Crystal record: HfMoO5 (Pmc21)

This crystal was modelled from TiMoO5 (Pmc21; itself made from Ta2O5 by substitution) by replacing Ti by Hf.

Structure relaxed by r2SCAN in the program VASP. Relaxed separately: PBEsol (VASP) and the machine-learned potential PET-OMAD-S.

Computing times, on virtual CPUs of a shared server
Method | k-points | One run
r2SCAN (VASP) | 10×3×6 | not given
r2SCAN (GPAW) | 10×3×6 | 17 min on 8 CPUs
PBEsol (VASP) | 10×3×6 | not given
rSCAN (GPAW) | 10×3×6 | 22 min on 8 CPUs
PET-OMAD-S | n/a | under 1 s on 1 CPU
One run is the wall time to compute the 14-atom cell from scratch, at fixed geometry with those k-points, plus any analysis of its bands, orbitals and charges, which differs between methods.

A machine-learned potential finds that this structure, once disturbed, distorts and gains at least 13 meV per atom. Relaxed with r2SCAN (GPAW) in place of r2SCAN (VASP), this cell has proportions that differ by 2%, so its geometry is uncertain.

The crystal is orthorhombic (Pmc21). Its primitive cell in POSCAR format:
HfMoO5
1.0
3.4952 0 0
0 11.2293 0
0 0 5.9662
O Hf Mo
10 2 2
Direct
0 0.1235 0.8163
0 0.3114 0.2184
0 0.8765 0.3163
0 0.6886 0.7184
0.5 0.9766 0.9738
0.5 0.4868 0.9753
0.5 0.0234 0.4738
0.5 0.5132 0.4753
0.5 0.2566 0.5731
0.5 0.7434 0.0731
0.5 0.3922 0.2464
0.5 0.6078 0.7464
0.5 0.1209 0.6967
0.5 0.8791 0.1967

Band gap (eV): r2SCAN gives 0.87, PBEsol gives 0.50
Formation energy (eV/atom): r2SCAN gives −2.632, PBEsol gives −2.479
Volume per atom (Å³): r2SCAN gives 16.73, PBEsol gives 17.07, PET-OMAD-S gives 17.05
Bulk modulus (GPa): PET-OMAD-S gives 30
Harmonic-mean electron mass (m_e): r2SCAN gives 2.100, PBEsol gives 2.137

In r2SCAN the gap is indirect; the valence edge is mainly O p; the conduction edge is mainly Mo d. Local-orbital PW91 in the program SIESTA has no result, as its relaxation didn't settle in 14 steps. TPSS in the program VASP has no result, as its relaxation didn't settle in 14 steps.

At 0 K, PET-OMAD-S finds no imaginary vibration in a supercell of 56 atoms.